Relaxed structures: GeSi2C2Sn

One point defect at a time was put into GeSi2C2Sn: Si vacancy (next to 4 Ge); Si-on-Ge antisite (site 2 of 2); Si-on-Sn antisite (site 2 of 2). The perfect cell has 36 atoms. Its lattice was held, and the atoms relaxed.

GeSi2C2Sn (P3m1), relaxed in r2SCAN:
{"group": "P3m1", "cell": {"a": 3.5, "c": 17.611}, "sites": [["C", "1b", "1/3", "2/3", 0.4681], ["C", "1b", "1/3", "2/3", 0.7759], ["C", "1c", "2/3", "1/3", 0.6377], ["C", "1c", "2/3", "1/3", 0.946], ["Ge", "1b", "1/3", "2/3", 0.1115], ["Ge", "1c", "2/3", "1/3", 0.3024], ["Si", "1b", "1/3", "2/3", 0.3612], ["Si", "1b", "1/3", "2/3", 0.6697], ["Si", "1b", "1/3", "2/3", 0.9765], ["Si", "1c", "2/3", "1/3", 0.1692], ["Sn", "1c", "2/3", "1/3", 0.5121], ["Sn", "1c", "2/3", "1/3", 0.8197]]}

GeSi2C2Sn (P3m1), relaxed in PBE:
{"group": "P3m1", "cell": {"a": 3.522, "c": 17.752}, "sites": [["C", "1b", "1/3", "2/3", 0.2244], ["C", "1b", "1/3", "2/3", 0.5315], ["C", "1c", "2/3", "1/3", 0.0543], ["C", "1c", "2/3", "1/3", 0.3619], ["Ge", "1b", "1/3", "2/3", 0.8893], ["Ge", "1c", "2/3", "1/3", 0.6975], ["Si", "1b", "1/3", "2/3", 0.0247], ["Si", "1b", "1/3", "2/3", 0.3303], ["Si", "1b", "1/3", "2/3", 0.6378], ["Si", "1c", "2/3", "1/3", 0.8308], ["Sn", "1c", "2/3", "1/3", 0.1805], ["Sn", "1c", "2/3", "1/3", 0.4872]]}

A neutral Si vacancy (next to 4 Ge) in GeSi2C2Sn (P3m1), 36-atom cell, relaxed in r2SCAN:
{"group": "P31m", "cell": {"a": 6.062, "c": 17.611}, "sites": [["C", "1a", 0, 0, 0.6386], ["C", "1a", 0, 0, 0.9441], ["C", "2b", "1/3", "2/3", 0.6374], ["C", "2b", "1/3", "2/3", 0.9479], ["C", "3c", 0, 0.3315, 0.4676], ["C", "3c", 0, 0.3345, 0.7763], ["Ge", "1a", 0, 0, 0.2821], ["Ge", "2b", "1/3", "2/3", 0.3023], ["Ge", "3c", 0, 0.2695, 0.1156], ["Si", "2b", "1/3", "2/3", 0.1673], ["Si", "3c", 0, 0.3116, 0.3611], ["Si", "3c", 0, 0.3296, 0.9787], ["Si", "3c", 0, 0.3344, 0.6702], ["Sn", "1a", 0, 0, 0.5135], ["Sn", "1a", 0, 0, 0.8192], ["Sn", "2b", "1/3", "2/3", 0.5113], ["Sn", "2b", "1/3", "2/3", 0.8212]]}

A neutral Si vacancy (next to 4 Ge) in GeSi2C2Sn (P3m1), 36-atom cell, relaxed in PBE:
{"group": "P31m", "cell": {"a": 6.101, "c": 17.752}, "sites": [["C", "1a", 0, 0, 0.6392], ["C", "1a", 0, 0, 0.9442], ["C", "2b", "1/3", "2/3", 0.6376], ["C", "2b", "1/3", "2/3", 0.9479], ["C", "3c", 0, 0.3307, 0.4677], ["C", "3c", 0, 0.3345, 0.7761], ["Ge", "1a", 0, 0, 0.2786], ["Ge", "2b", "1/3", "2/3", 0.3025], ["Ge", "3c", 0, 0.2687, 0.1157], ["Si", "2b", "1/3", "2/3", 0.1671], ["Si", "3c", 0, 0.308, 0.3616], ["Si", "3c", 0, 0.3299, 0.9784], ["Si", "3c", 0, 0.3344, 0.6702], ["Sn", "1a", 0, 0, 0.5144], ["Sn", "1a", 0, 0, 0.8194], ["Sn", "2b", "1/3", "2/3", 0.5115], ["Sn", "2b", "1/3", "2/3", 0.8212]]}

A neutral Si-on-Ge antisite (site 2 of 2) in GeSi2C2Sn (P3m1), 36-atom cell, relaxed in r2SCAN:
{"group": "P31m", "cell": {"a": 6.062, "c": 17.611}, "sites": [["C", "1a", 0, 0, 0.4681], ["C", "1a", 0, 0, 0.7759], ["C", "2b", "1/3", "2/3", 0.4677], ["C", "2b", "1/3", "2/3", 0.7761], ["C", "3c", 0, 0.6665, 0.9464], ["C", "3c", 0, 0.6665, 0.6376], ["Ge", "2b", "1/3", "2/3", 0.1116], ["Ge", "3c", 0, 0.6672, 0.302], ["Si", "1a", 0, 0, 0.1122], ["Si", "1a", 0, 0, 0.3613], ["Si", "1a", 0, 0, 0.6698], ["Si", "1a", 0, 0, 0.9778], ["Si", "2b", "1/3", "2/3", 0.3608], ["Si", "2b", "1/3", "2/3", 0.6699], ["Si", "2b", "1/3", "2/3", 0.9766], ["Si", "3c", 0, 0.6712, 0.1685], ["Sn", "3c", 0, 0.6665, 0.512], ["Sn", "3c", 0, 0.6669, 0.82]]}

A neutral Si-on-Ge antisite (site 2 of 2) in GeSi2C2Sn (P3m1), 36-atom cell, relaxed in PBE:
{"group": "P31m", "cell": {"a": 6.101, "c": 17.752}, "sites": [["C", "1a", 0, 0, 0.4686], ["C", "1a", 0, 0, 0.7757], ["C", "2b", "1/3", "2/3", 0.468], ["C", "2b", "1/3", "2/3", 0.7759], ["C", "3c", 0, 0.6665, 0.6381], ["C", "3c", 0, 0.6667, 0.9463], ["Ge", "2b", "1/3", "2/3", 0.111], ["Ge", "3c", 0, 0.6674, 0.3018], ["Si", "1a", 0, 0, 0.1114], ["Si", "1a", 0, 0, 0.3623], ["Si", "1a", 0, 0, 0.6698], ["Si", "1a", 0, 0, 0.9771], ["Si", "2b", "1/3", "2/3", 0.3616], ["Si", "2b", "1/3", "2/3", 0.6699], ["Si", "2b", "1/3", "2/3", 0.9758], ["Si", "3c", 0, 0.6723, 0.1682], ["Sn", "3c", 0, 0.6664, 0.5127], ["Sn", "3c", 0, 0.6669, 0.8199]]}

A neutral Si-on-Sn antisite (site 2 of 2) in GeSi2C2Sn (P3m1), 36-atom cell, relaxed in r2SCAN:
{"group": "P31m", "cell": {"a": 6.062, "c": 17.611}, "sites": [["C", "1a", 0, 0, 0.6374], ["C", "1a", 0, 0, 0.9325], ["C", "2b", "1/3", "2/3", 0.6424], ["C", "2b", "1/3", "2/3", 0.9447], ["C", "3c", 0, 0.2997, 0.7806], ["C", "3c", 0, 0.3353, 0.4692], ["Ge", "1a", 0, 0, 0.304], ["Ge", "2b", "1/3", "2/3", 0.3011], ["Ge", "3c", 0, 0.3292, 0.1089], ["Si", "1a", 0, 0, 0.17], ["Si", "1a", 0, 0, 0.8193], ["Si", "2b", "1/3", "2/3", 0.1663], ["Si", "3c", 0, 0.3232, 0.6732], ["Si", "3c", 0, 0.3317, 0.9722], ["Si", "3c", 0, 0.3359, 0.3617], ["Sn", "1a", 0, 0, 0.512], ["Sn", "2b", "1/3", "2/3", 0.5151], ["Sn", "2b", "1/3", "2/3", 0.8192]]}

A neutral Si-on-Sn antisite (site 2 of 2) in GeSi2C2Sn (P3m1), 36-atom cell, relaxed in PBE:
{"group": "P31m", "cell": {"a": 6.101, "c": 17.752}, "sites": [["C", "1a", 0, 0, 0.638], ["C", "1a", 0, 0, 0.9317], ["C", "2b", "1/3", "2/3", 0.6431], ["C", "2b", "1/3", "2/3", 0.9443], ["C", "3c", 0, 0.2989, 0.7804], ["C", "3c", 0, 0.3354, 0.4698], ["Ge", "1a", 0, 0, 0.3043], ["Ge", "2b", "1/3", "2/3", 0.301], ["Ge", "3c", 0, 0.3287, 0.1078], ["Si", "1a", 0, 0, 0.1702], ["Si", "1a", 0, 0, 0.8189], ["Si", "2b", "1/3", "2/3", 0.1661], ["Si", "3c", 0, 0.3231, 0.6734], ["Si", "3c", 0, 0.3315, 0.9707], ["Si", "3c", 0, 0.3362, 0.363], ["Sn", "1a", 0, 0, 0.5128], ["Sn", "2b", "1/3", "2/3", 0.5161], ["Sn", "2b", "1/3", "2/3", 0.8188]]}
